Relaxed structures: Pb4GeSn3

A uniaxial stress strained Pb4GeSn3 along [001]. Positive strain is tensile. The atoms and the rest of the lattice relaxed, so that the only stress is the imposed one.

Pb4GeSn3 (Cmm2), relaxed in LDA (VASP):
{"group": "Cmm2", "cell": {"a": 9.203, "b": 9.304, "c": 6.629}, "sites": [["Ge", "2a", 0, 0, 0.0061], ["Pb", "4c", 0.25, 0.25, 0.4925], ["Pb", "4e", 0, 0.2419, 0.7651], ["Sn", "2b", 0, 0.5, 0.0058], ["Sn", "4d", 0.2409, 0, 0.2364]]}

Pb4GeSn3 (Cmm2), relaxed in r2SCAN+SOC (our DFT code):
{"group": "Cmm2", "cell": {"a": 9.32, "b": 9.42, "c": 6.725}, "sites": [["Ge", "2a", 0, 0, 0.0076], ["Pb", "4c", 0.25, 0.25, 0.4919], ["Pb", "4e", 0, 0.241, 0.7662], ["Sn", "2b", 0, 0.5, 0.0055], ["Sn", "4d", 0.2409, 0, 0.2353]]}

Pb4GeSn3 (Cmm2), +1.2% uniaxial strain along [001], relaxed in r2SCAN (our DFT code):
{"group": "Cmm2", "cell": {"a": 9.274, "b": 9.385, "c": 6.801}, "sites": [["Ge", "2a", 0, 0, 0.0069], ["Pb", "4c", 0.25, 0.25, 0.4914], ["Pb", "4e", 0, 0.2412, 0.7664], ["Sn", "2b", 0, 0.5, 0.0056], ["Sn", "4d", 0.241, 0, 0.2359]]}

Pb4GeSn3 (Cmm2), +1.2% uniaxial strain along [001], relaxed in PBEsol (our DFT code):
{"group": "Cmm2", "cell": {"a": 9.219, "b": 9.34, "c": 6.776}, "sites": [["Ge", "2a", 0, 0, 0.0062], ["Pb", "4c", 0.25, 0.25, 0.4913], ["Pb", "4e", 0, 0.2413, 0.7668], ["Sn", "2b", 0, 0.5, 0.0057], ["Sn", "4d", 0.2407, 0, 0.236]]}

Pb4GeSn3 (Cmm2), +1.2% uniaxial strain along [001], relaxed in LDA (VASP):
{"group": "Cmm2", "cell": {"a": 9.16, "b": 9.267, "c": 6.707}, "sites": [["Ge", "2a", 0, 0, 0.0062], ["Pb", "4c", 0.25, 0.25, 0.4924], ["Pb", "4e", 0, 0.2419, 0.7652], ["Sn", "2b", 0, 0.5, 0.0057], ["Sn", "4d", 0.2409, 0, 0.2364]]}

Pb4GeSn3 (Cmm2), +1.2% uniaxial strain along [001], relaxed in r2SCAN+SOC (our DFT code):
{"group": "Cmm2", "cell": {"a": 9.28, "b": 9.382, "c": 6.806}, "sites": [["Ge", "2a", 0, 0, 0.0078], ["Pb", "4c", 0.25, 0.25, 0.4918], ["Pb", "4e", 0, 0.2409, 0.7663], ["Sn", "2b", 0, 0.5, 0.0056], ["Sn", "4d", 0.2409, 0, 0.2352]]}

Pb4GeSn3 (Cmm2), +1.2% uniaxial strain along [001], relaxed in HSE06 (our DFT code):
{"group": "Cmm2", "cell": {"a": 9.287, "b": 9.354, "c": 6.777}, "sites": [["Ge", "2a", 0, 0, 0.0064], ["Pb", "4c", 0.25, 0.25, 0.4925], ["Pb", "4e", 0, 0.2419, 0.7651], ["Sn", "2b", 0, 0.5, 0.0064], ["Sn", "4d", 0.2411, 0, 0.236]]}

Pb4GeSn3 (Cmm2), +2.4% uniaxial strain along [001], relaxed in r2SCAN (our DFT code):
{"group": "Cmm2", "cell": {"a": 9.227, "b": 9.352, "c": 6.882}, "sites": [["Ge", "2a", 0, 0, 0.0071], ["Pb", "4c", 0.25, 0.25, 0.4911], ["Pb", "4e", 0, 0.2411, 0.7667], ["Sn", "2b", 0, 0.5, 0.0055], ["Sn", "4d", 0.241, 0, 0.2359]]}

Pb4GeSn3 (Cmm2), +2.4% uniaxial strain along [001], relaxed in PBEsol (our DFT code):
{"group": "Cmm2", "cell": {"a": 9.17, "b": 9.306, "c": 6.856}, "sites": [["Ge", "2a", 0, 0, 0.0064], ["Pb", "4c", 0.25, 0.25, 0.491], ["Pb", "4e", 0, 0.2412, 0.7671], ["Sn", "2b", 0, 0.5, 0.0056], ["Sn", "4d", 0.2407, 0, 0.236]]}

Pb4GeSn3 (Cmm2), +2.4% uniaxial strain along [001], relaxed in LDA (VASP):
{"group": "Cmm2", "cell": {"a": 9.116, "b": 9.23, "c": 6.787}, "sites": [["Ge", "2a", 0, 0, 0.0063], ["Pb", "4c", 0.25, 0.25, 0.4922], ["Pb", "4e", 0, 0.2418, 0.7654], ["Sn", "2b", 0, 0.5, 0.0058], ["Sn", "4d", 0.2409, 0, 0.2364]]}

Pb4GeSn3 (Cmm2), +2.4% uniaxial strain along [001], relaxed in r2SCAN+SOC (our DFT code):
{"group": "Cmm2", "cell": {"a": 9.241, "b": 9.345, "c": 6.886}, "sites": [["Ge", "2a", 0, 0, 0.0081], ["Pb", "4c", 0.25, 0.25, 0.4916], ["Pb", "4e", 0, 0.2408, 0.7664], ["Sn", "2b", 0, 0.5, 0.0057], ["Sn", "4d", 0.2408, 0, 0.2351]]}

Pb4GeSn3 (Cmm2), +2.4% uniaxial strain along [001], relaxed in HSE06 (our DFT code):
{"group": "Cmm2", "cell": {"a": 9.245, "b": 9.319, "c": 6.857}, "sites": [["Ge", "2a", 0, 0, 0.0065], ["Pb", "4c", 0.25, 0.25, 0.4922], ["Pb", "4e", 0, 0.2418, 0.7654], ["Sn", "2b", 0, 0.5, 0.0064], ["Sn", "4d", 0.241, 0, 0.236]]}

Pb4GeSn3 (Cmm2), +3.6% uniaxial strain along [001], relaxed in r2SCAN (our DFT code):
{"group": "Cmm2", "cell": {"a": 9.182, "b": 9.319, "c": 6.963}, "sites": [["Ge", "2a", 0, 0, 0.0073], ["Pb", "4c", 0.25, 0.25, 0.4907], ["Pb", "4e", 0, 0.241, 0.7671], ["Sn", "2b", 0, 0.5, 0.0055], ["Sn", "4d", 0.241, 0, 0.2358]]}

Pb4GeSn3 (Cmm2), +3.6% uniaxial strain along [001], relaxed in PBEsol (our DFT code):
{"group": "Cmm2", "cell": {"a": 9.123, "b": 9.269, "c": 6.937}, "sites": [["Ge", "2a", 0, 0, 0.0068], ["Pb", "4c", 0.25, 0.25, 0.4907], ["Pb", "4e", 0, 0.241, 0.7673], ["Sn", "2b", 0, 0.5, 0.0055], ["Sn", "4d", 0.2408, 0, 0.2359]]}

Pb4GeSn3 (Cmm2), +3.6% uniaxial strain along [001], relaxed in LDA (VASP):
{"group": "Cmm2", "cell": {"a": 9.071, "b": 9.195, "c": 6.866}, "sites": [["Ge", "2a", 0, 0, 0.0066], ["Pb", "4c", 0.25, 0.25, 0.4919], ["Pb", "4e", 0, 0.2416, 0.7656], ["Sn", "2b", 0, 0.5, 0.0056], ["Sn", "4d", 0.2409, 0, 0.2364]]}

Pb4GeSn3 (Cmm2), +3.6% uniaxial strain along [001], relaxed in r2SCAN+SOC (our DFT code):
{"group": "Cmm2", "cell": {"a": 9.2, "b": 9.311, "c": 6.967}, "sites": [["Ge", "2a", 0, 0, 0.0083], ["Pb", "4c", 0.25, 0.25, 0.4914], ["Pb", "4e", 0, 0.2407, 0.7667], ["Sn", "2b", 0, 0.5, 0.0058], ["Sn", "4d", 0.2408, 0, 0.2349]]}

Pb4GeSn3 (Cmm2), +3.6% uniaxial strain along [001], relaxed in HSE06 (our DFT code):
{"group": "Cmm2", "cell": {"a": 9.198, "b": 9.292, "c": 6.938}, "sites": [["Ge", "2a", 0, 0, 0.0065], ["Pb", "4c", 0.25, 0.25, 0.4918], ["Pb", "4e", 0, 0.2418, 0.7658], ["Sn", "2b", 0, 0.5, 0.0063], ["Sn", "4d", 0.241, 0, 0.2361]]}

Pb4GeSn3 (Cmm2), +3.6% uniaxial strain along [001], other dimensions held, relaxed in r2SCAN (our DFT code):
{"group": "Cmm2", "cell": {"a": 9.32, "b": 9.419, "c": 6.963}, "sites": [["Ge", "2a", 0, 0, 0.0073], ["Pb", "4c", 0.25, 0.25, 0.4911], ["Pb", "4e", 0, 0.2413, 0.7666], ["Sn", "2b", 0, 0.5, 0.0062], ["Sn", "4d", 0.2409, 0, 0.2355]]}

Pb4GeSn3 (Cmm2), +3.6% uniaxial strain along [001], other dimensions held, relaxed in PBEsol (our DFT code):
{"group": "Cmm2", "cell": {"a": 9.264, "b": 9.378, "c": 6.937}, "sites": [["Ge", "2a", 0, 0, 0.0067], ["Pb", "4c", 0.25, 0.25, 0.491], ["Pb", "4e", 0, 0.2413, 0.767], ["Sn", "2b", 0, 0.5, 0.0061], ["Sn", "4d", 0.2407, 0, 0.2357]]}

Pb4GeSn3 (Cmm2), +3.6% uniaxial strain along [001], other dimensions held, relaxed in LDA (VASP):
{"group": "Cmm2", "cell": {"a": 9.205, "b": 9.304, "c": 6.866}, "sites": [["Ge", "2a", 0, 0, 0.0066], ["Pb", "4c", 0.25, 0.25, 0.4922], ["Pb", "4e", 0, 0.2419, 0.7653], ["Sn", "2b", 0, 0.5, 0.006], ["Sn", "4d", 0.2409, 0, 0.2362]]}

Pb4GeSn3 (Cmm2), +3.6% uniaxial strain along [001], other dimensions held, relaxed in r2SCAN+SOC (our DFT code):
{"group": "Cmm2", "cell": {"a": 9.321, "b": 9.42, "c": 6.967}, "sites": [["Ge", "2a", 0, 0, 0.0083], ["Pb", "4c", 0.25, 0.25, 0.4914], ["Pb", "4e", 0, 0.2409, 0.7666], ["Sn", "2b", 0, 0.5, 0.0062], ["Sn", "4d", 0.2408, 0, 0.2347]]}

Pb4GeSn3 (Cmm2), +3.6% uniaxial strain along [001], other dimensions held, relaxed in HSE06 (our DFT code):
{"group": "Cmm2", "cell": {"a": 9.326, "b": 9.39, "c": 6.938}, "sites": [["Ge", "2a", 0, 0, 0.0067], ["Pb", "4c", 0.25, 0.25, 0.4921], ["Pb", "4e", 0, 0.2419, 0.7654], ["Sn", "2b", 0, 0.5, 0.0066], ["Sn", "4d", 0.2411, 0, 0.2359]]}
